Orthorhombic VIrSi2 from first principles

VIrSi2 was modelled from TiIrSi2 (Pmc21; itself made from TiSi by substitution) by replacing Ti by V.

Quantum ESPRESSO relaxed the cell in PBEsol, with GBRV 1.5 ultrasoft PBEsol pseudopotentials, cutoffs of 50 Ry for the orbitals and 400 Ry for the density, and Gaussian smearing of 0.1 eV. A copy was also relaxed with the machine-learned potential MACE-MPA-0.

Computing times, on virtual CPUs of a shared Intel Xeon server
Method | k-points | One run
PBEsol (Quantum ESPRESSO) | 10×8×6 | 87 s on 8 CPUs
MACE-MPA-0 | n/a | under 1 s on 1 CPU
One run is the wall time to compute the 8-atom cell from scratch, at fixed geometry with those k-points, plus any analysis of its bands, orbitals and charges, which differs between methods.

The density of states is a broadened average over interpolated bands, and can be 20% or more from the value at the Fermi level itself. A review of the runs doubts the density of states, as the average over energy may be far from the value at the Fermi level itself, and can even change the other way.

data_VIrSi2
_symmetry_space_group_name_H-M 'Pmc21'
_symmetry_Int_Tables_number 26
_cell_length_a 3.903
_cell_length_b 4.539
_cell_length_c 5.965
_cell_angle_alpha 90
_cell_angle_beta 90
_cell_angle_gamma 90
loop_
_atom_site_label
_atom_site_fract_x
_atom_site_fract_y
_atom_site_fract_z
Si1 0 0.4159 0.0465
Si2 0.5 0.1093 0.9565
V1 0 0.0974 0.6815
Ir1 0.5 0.3709 0.3155

Property | Method and value
Formation energy (eV/atom) | PBEsol gives −0.426, MACE-MPA-0 gives −0.373
Volume per atom (Å³) | PBEsol gives 13.21, MACE-MPA-0 gives 13.19
Bulk modulus (GPa) | MACE-MPA-0 gives 174
Density of states at E_F (states/eV per atom) | PBEsol gives 0.49

It has no band gap in PBEsol, and the states at the Fermi level are mainly V d.

At 0 K, MACE-MPA-0 finds it unstable, with imaginary vibration in a supercell of 64 atoms (down to 63i cm⁻¹).